Relaxed structures: MgIn3

In MgIn3, every In atom was replaced by Al or Sn. Each began in the structure of MgIn3, and the atoms and the lattice relaxed within its symmetry.

MgAl3 (Cmmm), relaxed in PBEsol (Quantum ESPRESSO):
{"group": "Cmmm", "cell": {"a": 5.78, "b": 8.256, "c": 2.929}, "sites": [["Al", "2c", 0, 0.5, 0.5], ["Al", "4e", 0.25, 0.25, 0], ["Mg", "2d", 0, 0, 0.5]]}

MgSn3 (Cmmm), held on the lattice of MgIn3, relaxed in PBEsol (Quantum ESPRESSO):
{"group": "Cmmm", "cell": {"a": 6.414, "b": 9.039, "c": 3.306}, "sites": [["Mg", "2d", 0, 0, 0.5], ["Sn", "2c", 0, 0.5, 0.5], ["Sn", "4e", 0.25, 0.25, 0]]}
